Relaxed structures: BaNiRuGe2

In BaNiRuGe2, one Ru atom in 5 was replaced by Mn or Fe. All runs used one cell of 25 atoms, in which the atoms and the lattice relaxed.

BaNiRuGe2 (I-4m2), relaxed in HSE06:
{"group": "I-4m2", "cell": {"a": 4.068, "c": 12.433}, "sites": [["Ba", "2a", 0, 0, 0], ["Ge", "4e", 0, 0, 0.349], ["Ni", "2d", 0, 0.5, 0.75], ["Ru", "2c", 0, 0.5, 0.25]]}

BaNiRuGe2 (I-4m2), relaxed in HSEsol:
{"group": "I-4m2", "cell": {"a": 4.03, "c": 12.254}, "sites": [["Ba", "2a", 0, 0, 0], ["Ge", "4e", 0, 0, 0.3501], ["Ni", "2d", 0, 0.5, 0.75], ["Ru", "2c", 0, 0.5, 0.25]]}

Mn substituting for Ru in BaNiRuGe2 (I-4m2), 1 in 5, relaxed in r2SCAN:
{"group": "I-4", "cell": {"a": 9.094, "c": 12.49}, "sites": [["Ba", "2a", 0, 0, 0], ["Ba", "8g", 0.101, 0.7014, 0.4994], ["Ge", "4e", 0, 0, 0.3474], ["Ge", "8g", 0.0972, 0.6933, 0.8473], ["Ge", "8g", 0.0995, 0.6999, 0.1502], ["Mn", "2d", 0, 0.5, 0.75], ["Ni", "2c", 0, 0.5, 0.25], ["Ni", "8g", 0.1, 0.1999, 0.7509], ["Ru", "8g", 0.1024, 0.1999, 0.2486]]}

Mn substituting for Ru in BaNiRuGe2 (I-4m2), 1 in 5, relaxed in PBEsol:
{"group": "I-4", "cell": {"a": 9.048, "c": 12.076}, "sites": [["Ba", "2a", 0, 0, 0], ["Ba", "8g", 0.101, 0.7018, 0.4994], ["Ge", "4e", 0, 0, 0.3512], ["Ge", "8g", 0.0972, 0.6933, 0.852], ["Ge", "8g", 0.0993, 0.6998, 0.1458], ["Mn", "2d", 0, 0.5, 0.75], ["Ni", "2c", 0, 0.5, 0.25], ["Ni", "8g", 0.1, 0.2003, 0.751], ["Ru", "8g", 0.1026, 0.2, 0.2485]]}

Mn substituting for Ru in BaNiRuGe2 (I-4m2), 1 in 5, relaxed in HSE06:
{"group": "I-4", "cell": {"a": 9.15, "c": 12.202}, "sites": [["Ba", "2a", 0, 0, 0], ["Ba", "8g", 0.1006, 0.7013, 0.4997], ["Ge", "4e", 0, 0, 0.3464], ["Ge", "8g", 0.097, 0.6926, 0.8459], ["Ge", "8g", 0.0991, 0.7003, 0.1508], ["Mn", "2d", 0, 0.5, 0.75], ["Ni", "2c", 0, 0.5, 0.25], ["Ni", "8g", 0.1002, 0.1987, 0.7509], ["Ru", "8g", 0.1028, 0.2002, 0.2485]]}

Mn substituting for Ru in BaNiRuGe2 (I-4m2), 1 in 5, relaxed in HSEsol:
{"group": "I-4", "cell": {"a": 9.06, "c": 12.019}, "sites": [["Ba", "2a", 0, 0, 0], ["Ba", "8g", 0.1007, 0.7016, 0.4996], ["Ge", "4e", 0, 0, 0.3475], ["Ge", "8g", 0.0967, 0.6923, 0.8473], ["Ge", "8g", 0.0991, 0.7002, 0.1496], ["Mn", "2d", 0, 0.5, 0.75], ["Ni", "2c", 0, 0.5, 0.25], ["Ni", "8g", 0.1002, 0.1989, 0.7509], ["Ru", "8g", 0.103, 0.2001, 0.2485]]}

Fe substituting for Ru in BaNiRuGe2 (I-4m2), 1 in 5, relaxed in r2SCAN:
{"group": "I-4", "cell": {"a": 9.04, "c": 12.615}, "sites": [["Ba", "2a", 0, 0, 0], ["Ba", "8g", 0.101, 0.7007, 0.4998], ["Fe", "2d", 0, 0.5, 0.75], ["Ge", "4e", 0, 0, 0.3487], ["Ge", "8g", 0.0968, 0.693, 0.8467], ["Ge", "8g", 0.1, 0.6995, 0.15], ["Ni", "2c", 0, 0.5, 0.25], ["Ni", "8g", 0.0999, 0.2008, 0.7506], ["Ru", "8g", 0.1016, 0.1995, 0.2486]]}

Fe substituting for Ru in BaNiRuGe2 (I-4m2), 1 in 5, relaxed in PBEsol:
{"group": "I-4", "cell": {"a": 8.999, "c": 12.205}, "sites": [["Ba", "2a", 0, 0, 0], ["Ba", "8g", 0.1012, 0.701, 0.4996], ["Fe", "2d", 0, 0.5, 0.75], ["Ge", "4e", 0, 0, 0.3526], ["Ge", "8g", 0.0967, 0.6928, 0.8508], ["Ge", "8g", 0.0999, 0.6993, 0.1458], ["Ni", "2c", 0, 0.5, 0.25], ["Ni", "8g", 0.1, 0.2006, 0.7507], ["Ru", "8g", 0.1017, 0.1995, 0.2484]]}

Fe substituting for Ru in BaNiRuGe2 (I-4m2), 1 in 5, relaxed in HSE06:
{"group": "I-4", "cell": {"a": 9.087, "c": 12.332}, "sites": [["Ba", "2a", 0, 0, 0], ["Ba", "8g", 0.1006, 0.7002, 0.5003], ["Fe", "2d", 0, 0.5, 0.75], ["Ge", "4e", 0, 0, 0.3483], ["Ge", "8g", 0.0969, 0.6932, 0.8458], ["Ge", "8g", 0.0996, 0.6996, 0.1503], ["Ni", "2c", 0, 0.5, 0.25], ["Ni", "8g", 0.1, 0.2001, 0.7506], ["Ru", "8g", 0.1017, 0.1997, 0.2488]]}

Fe substituting for Ru in BaNiRuGe2 (I-4m2), 1 in 5, relaxed in HSEsol:
{"group": "I-4", "cell": {"a": 8.996, "c": 12.164}, "sites": [["Ba", "2a", 0, 0, 0], ["Ba", "8g", 0.1008, 0.7004, 0.5001], ["Fe", "2d", 0, 0.5, 0.75], ["Ge", "4e", 0, 0, 0.3494], ["Ge", "8g", 0.0967, 0.6927, 0.8468], ["Ge", "8g", 0.0997, 0.6994, 0.1491], ["Ni", "2c", 0, 0.5, 0.25], ["Ni", "8g", 0.1, 0.2001, 0.7506], ["Ru", "8g", 0.1017, 0.1996, 0.2486]]}
